Relaxed structures: Cu2ZnGeS4

In Cu2ZnGeS4, one Cu atom in 8 was replaced by Ag, Cd or Pb. All runs used one cell of 32 atoms, in which the atoms and the lattice relaxed.

Ag substituting for Cu in Cu2ZnGeS4 (I-42m), 1 in 8, relaxed in r2SCAN (VASP):
{"group": "I-4", "cell": {"a": 7.496, "c": 21.485}, "sites": [["Ag", "2b", 0, 0, 0.5], ["Cu", "2a", 0, 0, 0], ["Cu", "2c", 0, 0.5, 0.25], ["Cu", "2d", 0, 0.5, 0.75], ["Cu", "4e", 0, 0, 0.2529], ["Cu", "4f", 0, 0.5, 0.5022], ["Ge", "8g", 0.246, 0.7526, 0.1268], ["S", "8g", 0.0076, 0.7538, 0.1909], ["S", "8g", 0.0079, 0.267, 0.4326], ["S", "8g", 0.0081, 0.2487, 0.9378], ["S", "8g", 0.0093, 0.748, 0.6881], ["Zn", "8g", 0.2465, 0.7516, 0.8728]]}

Ag substituting for Cu in Cu2ZnGeS4 (I-42m), 1 in 8, relaxed in PBEsol (GPAW):
{"group": "I-4", "cell": {"a": 7.476, "c": 21.323}, "sites": [["Ag", "2b", 0, 0, 0.5], ["Cu", "2a", 0, 0, 0], ["Cu", "2c", 0, 0.5, 0.25], ["Cu", "2d", 0, 0.5, 0.75], ["Cu", "4e", 0, 0, 0.2527], ["Cu", "4f", 0, 0.5, 0.5024], ["Ge", "8g", 0.2467, 0.7523, 0.1266], ["S", "8g", 0.0057, 0.2664, 0.4338], ["S", "8g", 0.006, 0.7534, 0.1915], ["S", "8g", 0.006, 0.2486, 0.9386], ["S", "8g", 0.0066, 0.7481, 0.6887], ["Zn", "8g", 0.2467, 0.7523, 0.873]]}

Pb substituting for Cu in Cu2ZnGeS4 (I-42m), 1 in 8, relaxed in r2SCAN (VASP):
{"group": "I-4", "cell": {"a": 7.59, "c": 21.798}, "sites": [["Cu", "2a", 0, 0, 0], ["Cu", "2c", 0, 0.5, 0.25], ["Cu", "2d", 0, 0.5, 0.75], ["Cu", "4e", 0, 0, 0.256], ["Cu", "4f", 0, 0.5, 0.5036], ["Ge", "8g", 0.2395, 0.2416, 0.87], ["Pb", "2b", 0, 0, 0.5], ["S", "8g", 0.0034, 0.2476, 0.9378], ["S", "8g", 0.0039, 0.7577, 0.1944], ["S", "8g", 0.0057, 0.2882, 0.4248], ["S", "8g", 0.0073, 0.7459, 0.6884], ["Zn", "8g", 0.239, 0.7542, 0.8697]]}

Pb substituting for Cu in Cu2ZnGeS4 (I-42m), 1 in 8, relaxed in PBEsol (GPAW):
{"group": "I-4", "cell": {"a": 7.565, "c": 21.628}, "sites": [["Cu", "2a", 0, 0, 0], ["Cu", "2c", 0, 0.5, 0.25], ["Cu", "2d", 0, 0.5, 0.75], ["Cu", "4e", 0, 0, 0.256], ["Cu", "4f", 0, 0.5, 0.5041], ["Ge", "8g", 0.2395, 0.2419, 0.8702], ["Pb", "2b", 0, 0, 0.5], ["S", "8g", 0.0017, 0.2472, 0.9386], ["S", "8g", 0.0021, 0.7572, 0.1951], ["S", "8g", 0.0035, 0.2898, 0.4255], ["S", "8g", 0.005, 0.7458, 0.689], ["Zn", "8g", 0.2388, 0.7544, 0.8698]]}
